YPdSn (P-62m)

The starting structure is a calculated one from the Materials Cloud three-dimensional crystals database, as copied in the data set Massive Atomic Diversity.

Method
The geometry is from r2SCAN (our DFT code, 500 eV cutoff) under symmetry constraints. Values from PBEsol (our DFT code), the machine-learned potential PET-OMAD-S and the hybrid HSE06 (our DFT code) follow a separate relaxation.

Computing times, on virtual CPUs of a shared AMD EPYC server
Method | k-points | One run
r2SCAN (our DFT code) | 5×5×8 | 70 s on 1 CPU
r2SCAN (VASP) | 5×5×8 | not given
PBEsol (our DFT code) | 5×5×8 | 31 s on 1 CPU
mBEEF (VASP) | 5×5×8 | not given
r2SCAN+SOC (our DFT code) | 5×5×8 | 5 min on 2 CPUs
HSE06 (our DFT code) | 5×5×8 | 62 s on 8 CPUs
HSE12s (our DFT code) | 5×5×8 | 67 s on 8 CPUs
PET-OMAD-S | n/a | under 1 s on 1 CPU
One run is the wall time to compute the 9-atom cell from scratch, at fixed geometry with those k-points, plus any analysis of its bands, orbitals and charges, which differs between methods.

HSE06 tends to make a metal's bands too wide and its moments too large, so a GGA is often nearer to measurement. The density of states is a broadened average over interpolated bands, and can be 20% or more from the value at the Fermi level itself.

Structure
The crystal is hexagonal (P-62m). Its primitive cell in extended XYZ format, in Å:
9
Lattice="3.7512 -6.4972 0 3.7512 6.4972 0 0 0 4.0094" pbc="T T T"
Y 3.05 0 0
Y 2.226 3.855 0
Y 2.226 -3.855 0
Pd 0 0 0
Pd 3.751 -2.166 2.005
Pd 3.751 2.166 2.005
Sn 5.569 0 2.005
Sn 0.966 1.674 2.005
Sn 0.966 -1.674 2.005

Properties
Formation energy (eV/atom): r2SCAN gives −1.000, PBEsol gives −1.000, PET-OMAD-S gives −0.999, HSE06 gives −1.114
Bulk modulus (GPa): PBEsol gives 106, PET-OMAD-S gives 99, HSE06 gives 101
Density of states within 0.4 eV of E_F (states/eV per atom): r2SCAN gives 0.37, PBEsol gives 0.39, HSE06 gives 0.31
Shear modulus (GPa): PBEsol gives 46, PET-OMAD-S gives 39, HSE06 gives 48

Stability
At 0 K, PBEsol finds no imaginary vibration at the zone centre.